Ga5P4Sb (R3m)

Ga5P4Sb was built from In5P4Sb (R3m; itself made from InP by substitution) by replacing In by Ga.

The geometry is from r2SCAN (our DFT code, 500 eV cutoff) under symmetry constraints. Single-point runs followed with the hybrid HSE06 (VASP).

Computing times, on virtual CPUs of a shared AMD EPYC server
Method | k-points | One run
r2SCAN (our DFT code) | 10×10×10 | 2.3 min on 2 CPUs
mBEEF (VASP) | 10×10×10 | not given
r2SCAN+rVV10 (our DFT code) | 10×10×10 | 2.2 min on 1 CPU
HISS (our DFT code) | 5×5×5 | 74 s on 4 CPUs
HSE06 (VASP) | 5×5×5 | not given
One run is the wall time to compute the 10-atom cell from scratch, at fixed geometry with those k-points, plus any analysis of its bands, orbitals and charges, which differs between methods.

Spin-orbit coupling is left out of the properties listed below, though the crystal holds Sb. The formation energy's elemental references include orthorhombic P. For the thermal conductivity, force constants were fitted to randomly displaced supercells, with k-meshes of their own, for the phonons' Boltzmann equation with three-phonon, four-phonon and isotope scattering. The crystal is perfect, ordered and at its 0 K volume, and conduction and scattering by electrons are left out. With r2SCAN or PBEsol, half of about 90 measured crystals came within a fifth and nine in ten within a factor of 2, not counting the softest and most anharmonic, for which no value is given. Where a gap was too narrow for Born charges, long-range dipole forces are left out, which in tests changed a value by up to about 10%. A random alloy can conduct several times less than an ordered one, and tens of times less if its masses differ widely. A learned potential lacks long-range dipole forces, and is typically 10 to 25% from DFT.

The crystal is trigonal (R3m). Its primitive cell in fractional coordinates:
a, b, c = 3.948, 3.948, 16.334 Å; α, β, γ = 90°, 96.94°, 120°
P 0.8976 0.9488 0.8465
P 0.1025 0.5512 0.6537
P 0.3072 0.1536 0.4609
P 0.6928 0.3464 0.0392
Ga 0.9952 0.9976 0.9928
Ga 0.2 0.6 0.8
Ga 0.4048 0.2024 0.6072
Ga 0.6096 0.8048 0.4144
Ga 0.7894 0.3947 0.1841
Sb 0.5009 0.7505 0.2514

Property | Method and value
Band gap (eV) | r2SCAN gives 0.24, HSE06 gives 0.64
Formation energy (eV/atom) | r2SCAN gives −0.410
Volume per atom (Å³) | r2SCAN gives 21.83
Mean lattice thermal conductivity at 300 K (W/(m K)) | r2SCAN gives 27.0

The r2SCAN gap is so narrow that the bands may be crossed or inverted. The machine-learned potential PET-OMat-S disagrees on the mean lattice thermal conductivity at 300 K, giving 14.4 W/(m K). The tight-binding model GFN1-xTB disagrees on the volume per atom, giving 23.69 Å³.

At 0 K, r2SCAN finds no imaginary vibration at the zone centre.